Relaxed structures: PdPt4Ni3

Biaxial strain was applied to PdPt4Ni3 in the (110) plane. Positive strain is tensile. Indices refer to the conventional cell of the ordered crystal (I4/mmm). On the tetragonal axes of the simpler crystal in which Ni and Pd aren't told apart, (110) is of the type {100}. The atoms and the rest of the lattice relaxed, so that the only stress is the imposed one.

PdPt4Ni3 (I4/mmm), +0.5% biaxial strain in the (110) plane, spin-polarized, relaxed in PBEsol:
{"group": "Fmmm", "cell": {"a": 5.364, "b": 5.414, "c": 14.8}, "sites": [["Ni", "4a", 0, 0, 0], ["Ni", "8i", 0, 0, 0.2501], ["Pd", "4b", 0, 0, 0.5], ["Pt", "16j", 0.25, 0.25, 0.1307]]}

PdPt4Ni3 (I4/mmm), +0.5% biaxial strain in the (110) plane, spin-polarized, relaxed in r2SCAN (doubtful):
{"group": "Fmmm", "cell": {"a": 5.411, "b": 5.459, "c": 14.893}, "sites": [["Ni", "4a", 0, 0, 0], ["Ni", "8i", 0, 0, 0.2501], ["Pd", "4b", 0, 0, 0.5], ["Pt", "16j", 0.25, 0.25, 0.1315]]}

PdPt4Ni3 (I4/mmm), +1% biaxial strain in the (110) plane, spin-polarized, relaxed in PBEsol:
{"group": "Fmmm", "cell": {"a": 5.342, "b": 5.441, "c": 14.874}, "sites": [["Ni", "4a", 0, 0, 0], ["Ni", "8i", 0, 0, 0.2501], ["Pd", "4b", 0, 0, 0.5], ["Pt", "16j", 0.25, 0.25, 0.1307]]}

PdPt4Ni3 (I4/mmm), +1% biaxial strain in the (110) plane, spin-polarized, relaxed in r2SCAN (doubtful):
{"group": "Fmmm", "cell": {"a": 5.391, "b": 5.486, "c": 14.967}, "sites": [["Ni", "4a", 0, 0, 0], ["Ni", "8i", 0, 0, 0.2501], ["Pd", "4b", 0, 0, 0.5], ["Pt", "16j", 0.25, 0.25, 0.1315]]}

PdPt4Ni3 (I4/mmm), +1.5% biaxial strain in the (110) plane, spin-polarized, relaxed in PBEsol:
{"group": "Fmmm", "cell": {"a": 5.322, "b": 5.468, "c": 14.948}, "sites": [["Ni", "4a", 0, 0, 0], ["Ni", "8i", 0, 0, 0.25], ["Pd", "4b", 0, 0, 0.5], ["Pt", "16j", 0.25, 0.25, 0.1307]]}

PdPt4Ni3 (I4/mmm), +1.5% biaxial strain in the (110) plane, spin-polarized, relaxed in r2SCAN (doubtful):
{"group": "Fmmm", "cell": {"a": 5.372, "b": 5.514, "c": 15.042}, "sites": [["Ni", "4a", 0, 0, 0], ["Ni", "8i", 0, 0, 0.2501], ["Pd", "4b", 0, 0, 0.5], ["Pt", "16j", 0.25, 0.25, 0.1316]]}

PdPt4Ni3 (I4/mmm), +1.5% biaxial strain in the (110) plane, other dimensions held, spin-polarized, relaxed in PBEsol:
{"group": "Fmmm", "cell": {"a": 5.387, "b": 5.468, "c": 14.948}, "sites": [["Ni", "4a", 0, 0, 0], ["Ni", "8i", 0, 0, 0.25], ["Pd", "4b", 0, 0, 0.5], ["Pt", "16j", 0.25, 0.25, 0.1308]]}

PdPt4Ni3 (I4/mmm), +1.5% biaxial strain in the (110) plane, other dimensions held, spin-polarized, relaxed in r2SCAN:
{"group": "Fmmm", "cell": {"a": 5.432, "b": 5.514, "c": 15.042}, "sites": [["Ni", "4a", 0, 0, 0], ["Ni", "8i", 0, 0, 0.2502], ["Pd", "4b", 0, 0, 0.5], ["Pt", "16j", 0.25, 0.25, 0.1317]]}
